BaPd2Al5 (Immm)

The starting structure is a calculated one from the Open Quantum Materials Database.

Structure relaxed by r2SCAN in the program VASP. Relaxed separately: PBEsol (VASP) and the machine-learned potential PET-OMat-S.

Computing times, on virtual CPUs of a shared Intel Xeon server
Method | k-points | One run
r2SCAN (VASP) | 10×10×10 | not given
r2SCAN (GPAW) | 10×10×10 | 12 min on 8 CPUs
PBEsol (VASP) | 10×10×10 | not given
mBEEF (VASP) | 10×10×10 | not given
PET-OMat-S | n/a | under 1 s on 1 CPU
One run is the wall time to compute the 8-atom cell from scratch, at fixed geometry with those k-points, plus any analysis of its bands, orbitals and charges, which differs between methods.

The density of states is a broadened average over interpolated bands, and can be 20% or more from the value at the Fermi level itself.

data_BaPd2Al5
_symmetry_space_group_name_H-M 'Immm'
_symmetry_Int_Tables_number 71
_cell_length_a 4.205
_cell_length_b 7.345
_cell_length_c 10.265
_cell_angle_alpha 90
_cell_angle_beta 90
_cell_angle_gamma 90
loop_
_atom_site_label
_atom_site_fract_x
_atom_site_fract_y
_atom_site_fract_z
Al1 0 0.5 0
Al2 0 0.1865 0.3397
Pd1 0 0.5 0.232
Ba1 0 0 0

Formation energy (eV/atom): r2SCAN gives −0.644, PBEsol gives −0.623, PET-OMat-S gives −0.592
Volume per atom (Å³): r2SCAN gives 19.82, PBEsol gives 19.41, PET-OMat-S gives 20.18
Bulk modulus (GPa): PET-OMat-S gives 67
Density of states at E_F (states/eV per atom): r2SCAN gives 0.31, PBEsol gives 0.33

It has no band gap in r2SCAN, and the states at the Fermi level are mainly Pd d, Al p and Pd p.

At 0 K, PET-OMat-S finds no imaginary vibration in a supercell of 64 atoms.